Relaxed structures: PbSO3

In PbSO3, one Pb atom in 6 was replaced by Ga or Tl. All runs used one cell of 30 atoms, in which the atoms and the lattice relaxed.

PbSO3 (P21/m), relaxed in PBEsol (VASP):
{"group": "P2_1/m", "cell": {"a": 4.474, "b": 5.319, "c": 6.316, "beta": 105.92}, "sites": [["O", "2e", 0.2695, 0.75, 0.8698], ["O", "4f", 0.1971, 0.0224, 0.3245], ["Pb", "2e", 0.3519, 0.25, 0.7223], ["S", "2e", 0.0861, 0.25, 0.1707]]}

Ga substituting for Pb in PbSO3 (P21/m), 1 in 6, spin-polarized, relaxed in PBEsol (VASP):
30
Lattice="4.4506 5.3226 -0.0995 1.8475 -5.2401 -5.9405 -2.6835 5.4701 -6.1359" pbc="T T T"
S -0.738 1.6 -10.964
Pb 1.53 4.265 -10.501
O -0.383 0.613 -9.799
O 1.368 2.72 -8.09
O 1.356 5.148 -8.104
O 1.472 -0.011 -7.968
O 1.532 -2.435 -7.913
Ga -0.028 1.312 -7.794
Pb 3.932 1.452 -7.754
S 1.623 3.98 -7.152
S 1.726 -1.227 -6.991
O 3.13 3.922 -6.944
O 3.238 -1.147 -6.775
O -1.272 4.277 -6.845
O 0.398 1.416 -5.468
O 0.347 6.801 -5.409
S 1.874 6.792 -5.159
O 4.877 1.315 -5.137
S 1.899 1.448 -5.08
Pb -0.277 4.087 -4.501
Pb 4.163 4.063 -4.387
O 2.109 -2.488 -4.198
O 2.022 2.678 -4.156
O 2.066 5.589 -4.19
O 2.095 8.011 -4.222
O 2.081 0.256 -4.112
O 4.128 5.244 -2.065
O 4.161 2.832 -2.039
Pb 2.116 1.277 -1.678
S 4.358 4.029 -1.106

Tl substituting for Pb in PbSO3 (P21/m), 1 in 6, relaxed in PBEsol (VASP):
30
Lattice="4.4828 5.3606 0.0208 1.7867 -5.356 -6.0696 -2.6859 5.3567 -6.0919" pbc="T T T"
S -0.804 1.335 -11.167
Pb 1.501 4.004 -10.48
O -0.554 0.13 -10.256
O -0.567 2.57 -10.289
O 1.584 -0.148 -8.1
O 1.514 2.806 -8.124
O 1.461 -2.559 -8.026
O 1.45 5.219 -7.922
Tl -0.697 1.319 -7.776
Pb 3.842 1.38 -7.746
S 1.711 -1.324 -7.126
S 1.678 3.941 -7.103
O 3.216 -1.397 -6.795
O 3.182 3.926 -6.763
O -1.31 4.111 -6.83
O 4.85 1.333 -5.319
O 0.384 6.763 -5.321
O 0.369 1.322 -5.188
S 1.901 6.724 -5.062
S 1.888 1.337 -4.989
Pb -0.262 3.996 -4.403
Pb 4.191 4.046 -4.378
O 2.103 5.478 -4.18
O 2.163 0.127 -4.064
O 2.14 2.554 -4.068
O 2.15 7.904 -4.098
O 4.126 5.262 -1.978
O 4.132 2.843 -1.906
Pb 2.061 1.342 -1.642
S 4.354 4.075 -1.012
